Relaxed structures: VNi3

Hydrostatic pressure was applied to VNi3. The atoms and the lattice relaxed at each pressure.

VNi3 (I4/mmm), relaxed in PBE (VASP):
{"group": "I4/mmm", "cell": {"a": 3.528, "c": 7.217}, "sites": [["Ni", "2b", 0, 0, 0.5], ["Ni", "4d", 0, 0.5, 0.25], ["V", "2a", 0, 0, 0]]}

VNi3 (I4/mmm), at 4 GPa, relaxed in PBE (VASP):
{"group": "I4/mmm", "cell": {"a": 3.507, "c": 7.173}, "sites": [["Ni", "2b", 0, 0, 0.5], ["Ni", "4d", 0, 0.5, 0.25], ["V", "2a", 0, 0, 0]]}

VNi3 (I4/mmm), at 8 GPa, relaxed in PBE (VASP):
{"group": "I4/mmm", "cell": {"a": 3.488, "c": 7.133}, "sites": [["Ni", "2b", 0, 0, 0.5], ["Ni", "4d", 0, 0.5, 0.25], ["V", "2a", 0, 0, 0]]}

VNi3 (I4/mmm), at 16 GPa, relaxed in PBE (VASP):
{"group": "I4/mmm", "cell": {"a": 3.453, "c": 7.062}, "sites": [["Ni", "2b", 0, 0, 0.5], ["Ni", "4d", 0, 0.5, 0.25], ["V", "2a", 0, 0, 0]]}

VNi3 (I4/mmm), at 16 GPa, relaxed in LDA (SIESTA):
{"group": "I4/mmm", "cell": {"a": 3.383, "c": 6.922}, "sites": [["Ni", "2b", 0, 0, 0.5], ["Ni", "4d", 0, 0.5, 0.25], ["V", "2a", 0, 0, 0]]}
